Orthorhombic Sr3Au6Zn3AlGa2 from first principles

This crystal was modelled from SrAu2ZnGa (I-4m2) by replacing 33.3% of the Ga by Al in an ordered pattern.

Method
Structure relaxed by r2SCAN in the program VASP. Relaxed separately: PBEsol (VASP) and the machine-learned potential PET-OMat-S.

Computing times, on virtual CPUs of a shared AMD EPYC server
Method | k-points | One run
r2SCAN (VASP) | 6×6×6 | not given
r2SCAN (GPAW) | 6×6×6 | 23 min on 8 CPUs
PBEsol (VASP) | 6×6×6 | not given
MGGAC (VASP) | 6×6×6 | not given
PET-OMat-S | n/a | under 1 s on 1 CPU
One run is the wall time to compute the 15-atom cell from scratch, at fixed geometry with those k-points, plus any analysis of its bands, orbitals and charges, which differs between methods.

The density of states is a broadened average over interpolated bands, and can be 20% or more from the value at the Fermi level itself. The k-mesh alone can make changes of about 3% in the density of states, so its trend here is hardly resolved.

Structure
The crystal is orthorhombic (F222). Its primitive cell in extended XYZ format, in Å:
15
Lattice="-4.3739 -4.3739 0 2.187 2.187 5.6637 -8.7076 4.3336 0" pbc="T T T"
Zn -6.527 4.34 2.832
Zn -2.166 -0.021 2.832
Zn -6.555 -0.006 2.832
Al -8.714 2.153 2.832
Ga -4.362 -2.199 2.832
Ga -4.359 2.172 2.832
Sr -4.386 -4.362 0
Sr -4.36 -0.013 0
Sr -8.709 -0.039 0
Au -8.703 4.295 4.257
Au -4.36 -0.013 4.252
Au -4.352 4.386 4.257
Au -6.573 2.165 1.407
Au -10.856 2.142 1.407
Au -6.547 -2.2 1.411

Properties
Method | Formation energy (eV/atom) | Volume per atom (Å³) | Bulk modulus (GPa) | Density of states within 0.4 eV of E_F (states/eV per atom)
r2SCAN | −0.609 | 21.54 | n/a | 0.43
PBEsol | −0.552 | 21.04 | n/a | 0.46
PET-OMat-S | −0.577 | 22.20 | 62 | n/a

It has no band gap in r2SCAN.

Stability
At 0 K, PET-OMat-S finds no imaginary vibration in a supercell of 60 atoms.